Hf4Co2Ni2SiGe7 (Cm)

This crystal was modelled from Ti2CoNiSi4 (Pm; itself made from NiSi by substitution) by replacing Ti by Hf, then replacing 87.5% of the Si by Ge in an ordered pattern.

The DFT code relaxed the cell in r2SCAN, with the DFT code's soft PAW datasets, plane waves to 500 eV, Gaussian smearing of 0.1 eV. A copy was also relaxed with the hybrid HSE06 and PBEsol.

Computing times, on virtual CPUs of a shared AMD EPYC server
Method | k-points | One run
r2SCAN | 6×6×6 | 4.8 min on 2 CPUs
PBEsol | 6×6×6 | 3.6 min on 2 CPUs
r2SCAN (second run) | 6×6×6 | 2.4 min on 2 CPUs
HSE06 | 6×6×6 | 2.8 min on 16 CPUs
One run is the wall time to compute the 16-atom cell from scratch, at fixed geometry with those k-points, plus any analysis of its bands, orbitals and charges, which differs between methods.

The properties listed below are for a state with no moment on Co or Ni. HSE06 tends to make a metal's bands too wide and its moments too large, so a GGA is often nearer to measurement. The density of states is a broadened average over interpolated bands, and can be 20% or more from the value at the Fermi level itself.

The crystal is monoclinic (Cm). Its primitive cell in extended XYZ format, in Å:
16
Lattice="6.1806 0 -1.5236 -1.2823 3.8339 5.4566 -1.2823 -3.8339 5.4566" pbc="T T T"
Ge 4.522 1.917 2.888
Ge 0.362 0.011 0.966
Ge -0.921 -0.011 6.422
Ge 0.766 1.917 3.084
Ge 0.73 -1.917 3.086
Ge 4.161 -0.026 0.902
Ge 2.879 0.026 6.358
Si 4.611 -1.917 2.964
Hf 2.659 -0.035 3.439
Hf 1.377 0.035 8.896
Hf 0.991 -1.917 5.952
Hf 0.963 1.917 5.943
Co -0.287 -0.021 4.123
Co -1.569 0.021 9.58
Ni 3.839 -1.917 5.248
Ni 3.844 1.917 5.264

At 0 K, the machine-learned potential SevenNet-l3i5 finds no imaginary vibration at the zone centre. Its r2SCAN energy of mixing from Hf2CoNiSi4 and Hf2CoNiGe4 in the Pm structure is +8 meV/atom.

Property | r2SCAN | HSE06 | PBEsol
Formation energy (eV/atom) | −0.356 | −0.365 | −0.484
Volume per atom (Å³) | 15.23 | 15.16 | 14.96
Density of states within 0.4 eV of E_F (states/eV per atom) | 0.40 | 0.31 | 0.43

It has no band gap in r2SCAN. It has none in HSE06 either.